Trigonal Ti2S3Te from first principles

Ti2S3Te was derived from Mo2Se3Te (P3m1; itself made from MoSe2 by substitution) by replacing Mo by Ti, then replacing Se by S.

GPAW relaxed the cell in PBE+D3(BJ), with GPAW's PBE PAW data sets, plane waves to 550 eV, Gaussian smearing of 0.1 eV, D3(BJ) dispersion. That geometry also served for r2SCAN+rVV10 (VASP).

Computing times, on virtual CPUs of a shared server
Method | k-points | One run
PBE+D3(BJ) (GPAW) | 12×12×3 | 1.8 min on 2 CPUs
r2SCAN+rVV10 (VASP) | 12×12×3 | not given
One run is the wall time to compute the 6-atom cell from scratch, at fixed geometry with those k-points, plus any analysis of its bands, orbitals and charges, which differs between methods.

The density of states is a broadened average over interpolated bands, and can be 20% or more from the value at the Fermi level itself. The formation energy's elemental references include the S8 molecule.

The crystal is trigonal (P3m1). Its primitive cell in POSCAR format:
Ti2S3Te
1.0
1.6818 2.9129 0
-3.3635 0 0
0 0 12.2075
S Ti Te
3 2 1
Direct
0.6667 0.3333 0.881
0.6667 0.3333 0.637
0 0 0.1107
0 0 0.76
0.6667 0.3333 0.2222
0 0 0.389

Property | PBE+D3(BJ) | r2SCAN+rVV10
Formation energy (eV/atom) | −1.115 | n/a
Volume per atom (Å³) | 19.93 | n/a
Density of states within 0.4 eV of E_F (states/eV per atom) | 0.63 | 0.54

It has no band gap in PBE+D3(BJ), and the states at the Fermi level are mainly Ti d.